Relaxed structures: Al3B3N4P2

In Al3B3N4P2, every P atom was replaced by As or Sb. Each began in the structure of Al3B3N4P2, and the atoms and the lattice relaxed within its symmetry.

Al3B3N4As2 (P3m1), held on the lattice of Al3B3N4P2, relaxed in rev-vdW-DF2 (VASP):
{"group": "P3m1", "cell": {"a": 2.949, "c": 21.273}, "sites": [["Al", "1b", "1/3", "2/3", 0.1321], ["Al", "1b", "1/3", "2/3", 0.5839], ["Al", "1b", "1/3", "2/3", 0.7429], ["As", "1a", 0, 0, 0.0374], ["As", "1c", "2/3", "1/3", 0.2848], ["B", "1b", "1/3", "2/3", 0.2304], ["B", "1b", "1/3", "2/3", 0.4348], ["B", "1b", "1/3", "2/3", 0.8932], ["N", "1a", 0, 0, 0.4353], ["N", "1a", 0, 0, 0.7452], ["N", "1c", "2/3", "1/3", 0.5865], ["N", "1c", "2/3", "1/3", 0.8935]]}
